Relaxed structures: Mo3VSe3Te5

Hydrostatic pressure was applied to Mo3VSe3Te5. The atoms and the lattice relaxed at each pressure.

Mo3VSe3Te5 (P3m1), spin-polarized, relaxed in rev-vdW-DF2 (VASP):
{"group": "P3m1", "cell": {"a": 3.456, "c": 27.172}, "sites": [["Mo", "1b", "1/3", "2/3", 0.6354], ["Mo", "1c", "2/3", "1/3", 0.3731], ["Mo", "1c", "2/3", "1/3", 0.8831], ["Se", "1b", "1/3", "2/3", 0.9422], ["Se", "1c", "2/3", "1/3", 0.0556], ["Se", "1c", "2/3", "1/3", 0.6947], ["Te", "1b", "1/3", "2/3", 0.305], ["Te", "1b", "1/3", "2/3", 0.4409], ["Te", "1b", "1/3", "2/3", 0.8146], ["Te", "1c", "2/3", "1/3", 0.178], ["Te", "1c", "2/3", "1/3", 0.567], ["V", "1b", "1/3", "2/3", 0.1103]]}

Mo3VSe3Te5 (P3m1), at 1.5 GPa, spin-polarized, relaxed in r2SCAN+rVV10 (VASP):
{"group": "P3m1", "cell": {"a": 3.448, "c": 26.803}, "sites": [["Mo", "1b", "1/3", "2/3", 0.6358], ["Mo", "1c", "2/3", "1/3", 0.373], ["Mo", "1c", "2/3", "1/3", 0.8832], ["Se", "1b", "1/3", "2/3", 0.9425], ["Se", "1c", "2/3", "1/3", 0.0548], ["Se", "1c", "2/3", "1/3", 0.6952], ["Te", "1b", "1/3", "2/3", 0.3047], ["Te", "1b", "1/3", "2/3", 0.4411], ["Te", "1b", "1/3", "2/3", 0.8144], ["Te", "1c", "2/3", "1/3", 0.1781], ["Te", "1c", "2/3", "1/3", 0.567], ["V", "1b", "1/3", "2/3", 0.1102]]}

Mo3VSe3Te5 (P3m1), at 1.5 GPa, spin-polarized, relaxed in rev-vdW-DF2 (VASP):
{"group": "P3m1", "cell": {"a": 3.433, "c": 26.598}, "sites": [["Mo", "1b", "1/3", "2/3", 0.6355], ["Mo", "1c", "2/3", "1/3", 0.3729], ["Mo", "1c", "2/3", "1/3", 0.8832], ["Se", "1b", "1/3", "2/3", 0.9436], ["Se", "1c", "2/3", "1/3", 0.0545], ["Se", "1c", "2/3", "1/3", 0.6961], ["Te", "1b", "1/3", "2/3", 0.3033], ["Te", "1b", "1/3", "2/3", 0.4424], ["Te", "1b", "1/3", "2/3", 0.8131], ["Te", "1c", "2/3", "1/3", 0.1795], ["Te", "1c", "2/3", "1/3", 0.5654], ["V", "1b", "1/3", "2/3", 0.1104]]}

Mo3VSe3Te5 (P3m1), at 3 GPa, spin-polarized, relaxed in r2SCAN+rVV10 (VASP):
{"group": "P3m1", "cell": {"a": 3.426, "c": 26.392}, "sites": [["Mo", "1b", "1/3", "2/3", 0.6358], ["Mo", "1c", "2/3", "1/3", 0.373], ["Mo", "1c", "2/3", "1/3", 0.8833], ["Se", "1b", "1/3", "2/3", 0.9436], ["Se", "1c", "2/3", "1/3", 0.0539], ["Se", "1c", "2/3", "1/3", 0.6963], ["Te", "1b", "1/3", "2/3", 0.3034], ["Te", "1b", "1/3", "2/3", 0.4423], ["Te", "1b", "1/3", "2/3", 0.8133], ["Te", "1c", "2/3", "1/3", 0.179], ["Te", "1c", "2/3", "1/3", 0.5659], ["V", "1b", "1/3", "2/3", 0.1102]]}

Mo3VSe3Te5 (P3m1), at 3 GPa, spin-polarized, relaxed in rev-vdW-DF2 (VASP):
{"group": "P3m1", "cell": {"a": 3.413, "c": 26.209}, "sites": [["Mo", "1b", "1/3", "2/3", 0.6355], ["Mo", "1c", "2/3", "1/3", 0.3728], ["Mo", "1c", "2/3", "1/3", 0.8833], ["Se", "1b", "1/3", "2/3", 0.9447], ["Se", "1c", "2/3", "1/3", 0.0538], ["Se", "1c", "2/3", "1/3", 0.6972], ["Te", "1b", "1/3", "2/3", 0.302], ["Te", "1b", "1/3", "2/3", 0.4433], ["Te", "1b", "1/3", "2/3", 0.812], ["Te", "1c", "2/3", "1/3", 0.1805], ["Te", "1c", "2/3", "1/3", 0.5643], ["V", "1b", "1/3", "2/3", 0.1106]]}

Mo3VSe3Te5 (P3m1), at 6 GPa, spin-polarized, relaxed in r2SCAN+rVV10 (VASP):
{"group": "P3m1", "cell": {"a": 3.389, "c": 25.832}, "sites": [["Mo", "1b", "1/3", "2/3", 0.6357], ["Mo", "1c", "2/3", "1/3", 0.3728], ["Mo", "1c", "2/3", "1/3", 0.8834], ["Se", "1b", "1/3", "2/3", 0.9451], ["Se", "1c", "2/3", "1/3", 0.0531], ["Se", "1c", "2/3", "1/3", 0.6976], ["Te", "1b", "1/3", "2/3", 0.3016], ["Te", "1b", "1/3", "2/3", 0.4438], ["Te", "1b", "1/3", "2/3", 0.8117], ["Te", "1c", "2/3", "1/3", 0.1807], ["Te", "1c", "2/3", "1/3", 0.5641], ["V", "1b", "1/3", "2/3", 0.1106]]}

Mo3VSe3Te5 (P3m1), at 6 GPa, spin-polarized, relaxed in rev-vdW-DF2 (VASP):
{"group": "P3m1", "cell": {"a": 3.376, "c": 25.67}, "sites": [["Mo", "1b", "1/3", "2/3", 0.6356], ["Mo", "1c", "2/3", "1/3", 0.3724], ["Mo", "1c", "2/3", "1/3", 0.8835], ["Se", "1b", "1/3", "2/3", 0.9463], ["Se", "1c", "2/3", "1/3", 0.0529], ["Se", "1c", "2/3", "1/3", 0.6986], ["Te", "1b", "1/3", "2/3", 0.2999], ["Te", "1b", "1/3", "2/3", 0.4446], ["Te", "1b", "1/3", "2/3", 0.8106], ["Te", "1c", "2/3", "1/3", 0.182], ["Te", "1c", "2/3", "1/3", 0.5627], ["V", "1b", "1/3", "2/3", 0.111]]}
